Crystal record: CsKAg2Te2 (P-3m1)

The starting structure is a calculated one from the Open Quantum Materials Database.

VASP relaxed the cell in HSE06, with PBE PAW potentials (K_sv, Ag, Te_GW, Cs_sv), a 520 eV cutoff, Gaussian smearing of 0.02 eV, 25% exact exchange screened at 0.2 1/Å, and energies, forces and stresses corrected to twice the k-points along each axis by r2SCAN's change. A copy was also relaxed with r2SCAN (VASP) and the machine-learned potential SevenNet-0+D3(BJ).

Computing times, on virtual CPUs of a shared Intel Xeon server
Method | k-points | One run
HSE06 (VASP) | 5×5×2 | 5.8 min on 8 CPUs
r2SCAN (VASP) | 6×6×2 | 2.1 min on 1 CPU
MS-PBEl (VASP) | 6×6×2 | 2 min on 1 CPU
r2SCAN+D3(BJ) (VASP) | 6×6×2 | 2.9 min on 1 CPU
DD-r2SCANH (VASP) | 3×3×1 | 83 s on 1 CPU
SevenNet-0+D3(BJ) | n/a | under 1 s on 1 CPU
One run is the wall time to compute the 6-atom cell from scratch, at fixed geometry with those k-points, plus any analysis of its bands, orbitals and charges, which differs between methods. One run of DD-r2SCANH (VASP) leaves out the run for its permittivity. Semilocal runs correct the energies, forces and stresses of HSE06 (VASP) for a coarse k-mesh, and a single run's time leaves them out.

Spin-orbit coupling is left out of the properties listed below, though the crystal holds Te. The HSE06 k-mesh is coarse, which can put its gap about 0.05 eV off.

{"space_group": "P-3m1 (No. 164)", "abc_angstrom": [4.828, 4.828, 10.503], "angles": [90, 90, 120], "sites": [["K", "1b", 0, 0, 0.5], ["Ag", "2d", 0.3333, 0.6667, 0.2719], ["Te", "2d", 0.6667, 0.3333, 0.2681], ["Cs", "1a", 0, 0, 0]]}

At 0 K, PBEsol in the program VASP finds no imaginary vibration at the zone centre.

Property | HSE06 | r2SCAN | SevenNet-0+D3(BJ)
Band gap (eV) | 1.34 | 0.94 | n/a
Formation energy (eV/atom) | −0.783 | −0.781 | −0.644
Volume per atom (Å³) | 35.34 | 34.72 | 33.32
Bulk modulus (GPa) | n/a | n/a | 23

In HSE06 the gap is direct; the valence edge is mainly Te p and Ag d; the conduction edge is mainly Ag s and Te s. LDA in the program Quantum ESPRESSO disagrees on the band gap, giving 0.29 eV. All-electron PBEsol in the program FLEUR disagrees on the band gap, giving 0.41 eV.